Relaxed structures: BiNbO4

In BiNbO4, every Bi atom was replaced by As, In or Sb. Each began in the structure of BiNbO4, and the atoms and the lattice relaxed within its symmetry.

AsNbO4 (Pnna), unstable to distortion according to a learned potential, relaxed in PBE:
{"group": "Pnna", "cell": {"a": 5.533, "b": 11.866, "c": 5.094}, "sites": [["As", "4c", 0.25, 0, 0.6446], ["Nb", "4d", 0.1358, 0.75, 0.25], ["O", "8e", 0.0852, 0.5898, 0.0885], ["O", "8e", 0.1533, 0.2023, 0.993]]}

InNbO4 (Pban), unstable to distortion according to a learned potential, relaxed in PBE:
{"group": "Pban", "origin": 2, "cell": {"a": 5.102, "b": 5.523, "c": 5.079}, "sites": [["In", "2b", 0.25, 0.75, 0], ["Nb", "2d", 0.25, 0.25, 0.5], ["O", "8m", 0.0283, 0.0806, 0.2607]]}

SbNbO4 (Pnna), relaxed in PBE:
{"group": "Pnna", "cell": {"a": 5.668, "b": 11.974, "c": 5.05}, "sites": [["Nb", "4d", 0.1354, 0.75, 0.25], ["O", "8e", 0.0786, 0.5951, 0.0859], ["O", "8e", 0.1571, 0.2001, 0.9933], ["Sb", "4c", 0.25, 0, 0.6903]]}

InNbO4 (Pnna), held on the lattice of BiNbO4, relaxed in PBE:
{"group": "Pnna", "cell": {"a": 5.806, "b": 11.81, "c": 5.075}, "sites": [["In", "4c", 0.25, 0, 0.6655], ["Nb", "4d", 0.1079, 0.75, 0.25], ["O", "8e", 0.0297, 0.6054, 0.0741], ["O", "8e", 0.2045, 0.1837, 0.9951]]}
